Relaxed structures: KLaO2

In KLaO2, one La atom in 7 was replaced by Cr, Y or Ba. All runs used one cell of 28 atoms, in which the atoms and the lattice relaxed.

Cr substituting for La in KLaO2 (R-3m), 1 in 7, spin-polarized, relaxed in PBEsol (VASP):
{"group": "R-3", "cell": {"a": 9.509, "c": 18.528}, "sites": [["Cr", "3a", 0, 0, 0], ["K", "3b", 0, 0, 0.5], ["K", "18f", 0.0474, 0.8195, 0.1626], ["La", "18f", 0.0549, 0.8081, 0.6659], ["O", "6c", 0, 0, 0.2698], ["O", "18f", 0.0416, 0.8344, 0.9402], ["O", "18f", 0.0538, 0.8112, 0.399]]}

Cr substituting for La in KLaO2 (R-3m), 1 in 7, spin-polarized, relaxed in r2SCAN (VASP):
{"group": "R-3", "cell": {"a": 9.568, "c": 18.655}, "sites": [["Cr", "3b", 0, 0, 0.5], ["K", "3a", 0, 0, 0], ["K", "18f", 0.0467, 0.2279, 0.6629], ["La", "18f", 0.055, 0.2469, 0.1657], ["O", "6c", 0, 0, 0.2304], ["O", "18f", 0.0416, 0.2072, 0.44], ["O", "18f", 0.0537, 0.2428, 0.8994]]}

Cr substituting for La in KLaO2 (R-3m), 1 in 7, spin-polarized, relaxed in BLYP (SIESTA):
{"group": "R-3", "cell": {"a": 9.759, "c": 18.976}, "sites": [["Cr", "3b", 0, 0, 0.5], ["K", "3a", 0, 0, 0], ["K", "18f", 0.0491, 0.2284, 0.662], ["La", "18f", 0.054, 0.246, 0.1663], ["O", "6c", 0, 0, 0.2315], ["O", "18f", 0.0421, 0.2094, 0.4399], ["O", "18f", 0.0524, 0.2418, 0.8991]]}

Y substituting for La in KLaO2 (R-3m), 1 in 7, relaxed in r2SCAN (VASP):
{"group": "R-3", "cell": {"a": 9.726, "c": 18.655}, "sites": [["K", "3a", 0, 0, 0], ["K", "18f", 0.0464, 0.2346, 0.6657], ["La", "18f", 0.0505, 0.2415, 0.1663], ["O", "6c", 0, 0, 0.2307], ["O", "18f", 0.0452, 0.2261, 0.4369], ["O", "18f", 0.0497, 0.2398, 0.8982], ["Y", "3b", 0, 0, 0.5]]}

Y substituting for La in KLaO2 (R-3m), 1 in 7, relaxed in BLYP (SIESTA):
{"group": "R-3", "cell": {"a": 9.903, "c": 18.994}, "sites": [["K", "3b", 0, 0, 0.5], ["K", "18f", 0.0473, 0.8126, 0.1655], ["La", "18f", 0.0502, 0.8089, 0.6665], ["O", "6c", 0, 0, 0.2689], ["O", "18f", 0.0453, 0.8187, 0.9368], ["O", "18f", 0.0493, 0.8097, 0.3982], ["Y", "3a", 0, 0, 0]]}

Ba substituting for La in KLaO2 (R-3m), 1 in 7, spin-polarized, relaxed in PBEsol (VASP) (doubtful):
{"group": "R-3", "cell": {"a": 9.819, "c": 18.557}, "sites": [["Ba", "3b", 0, 0, 0.5], ["K", "3a", 0, 0, 0], ["K", "18f", 0.0503, 0.2387, 0.6664], ["La", "18f", 0.0461, 0.2369, 0.1669], ["O", "6c", 0, 0, 0.2304], ["O", "18f", 0.0452, 0.2361, 0.8972], ["O", "18f", 0.052, 0.2575, 0.433]]}

Ba substituting for La in KLaO2 (R-3m), 1 in 7, spin-polarized, relaxed in r2SCAN (VASP):
{"group": "R-3", "cell": {"a": 9.893, "c": 18.687}, "sites": [["Ba", "3a", 0, 0, 0], ["K", "3b", 0, 0, 0.5], ["K", "18f", 0.0504, 0.8118, 0.1662], ["La", "18f", 0.0455, 0.8093, 0.6669], ["O", "6c", 0, 0, 0.2694], ["O", "18f", 0.0453, 0.8092, 0.3973], ["O", "18f", 0.0519, 0.7954, 0.9325]]}

Ba substituting for La in KLaO2 (R-3m), 1 in 7, spin-polarized, relaxed in BLYP (SIESTA):
{"group": "R-3", "cell": {"a": 10.076, "c": 19.056}, "sites": [["Ba", "3b", 0, 0, 0.5], ["K", "3a", 0, 0, 0], ["K", "18f", 0.0497, 0.2396, 0.6667], ["La", "18f", 0.0457, 0.2361, 0.1669], ["O", "6c", 0, 0, 0.2306], ["O", "18f", 0.0453, 0.2362, 0.8973], ["O", "18f", 0.0516, 0.2565, 0.4324]]}
